Relaxed structures: SrNi2As2

Films of SrNi2As2 with (101) faces were cut to different thicknesses. Each has the bulk's composition, and bare surfaces. Indices refer to the conventional cell of the ordered crystal (I4/mmm). The in-plane lattice was held at the bulk's, and all atoms relaxed.

The (101) surface of SrNi2As2 (I4/mmm), 3.9 Å film, relaxed in PBE (VASP):
5
Lattice="4.1547 0 0 -2.0773 5.7117 0 0 0 15.7731" pbc="T T F"
As 2.077 0.674 6.432
Ni 0 1.375 7.136
Sr 2.077 4.201 7.887
Ni 2.077 1.315 8.637
As 0 2.016 9.341

The (101) surface of SrNi2As2 (I4/mmm), 7.7 Å film, relaxed in PBE (VASP):
10
Lattice="4.1547 0 0 -2.0773 5.7117 0 0 0 19.6432" pbc="T T F"
As 2.077 1.176 6.422
Ni 0 1.734 7.243
Sr 2.077 4.364 7.585
Ni 2.077 1.274 8.756
As 0 1.973 9.552
As 0 4.917 10.091
Ni 2.077 5.616 10.888
Sr 2.077 2.526 12.058
Ni 0 5.156 12.4
As 0 0.003 13.221

The (101) surface of SrNi2As2 (I4/mmm), 11.6 Å film, relaxed in PBE (VASP):
15
Lattice="4.1547 0 0 -2.0773 5.7117 0 0 0 23.5133" pbc="T T F"
As 2.077 0.929 6.394
Ni 0 1.57 7.157
Sr 2.077 4.23 7.634
Ni 2.077 1.107 8.738
As 0 2.011 9.407
As 0 4.923 10.234
Ni 0 0.133 10.93
Sr 2.077 2.69 11.757
Ni 0 5.246 12.584
As 0 0.456 13.279
As 0 3.368 14.107
Ni 2.077 4.272 14.775
Sr 2.077 1.15 15.879
Ni 0 3.809 16.356
As 2.077 4.451 17.12
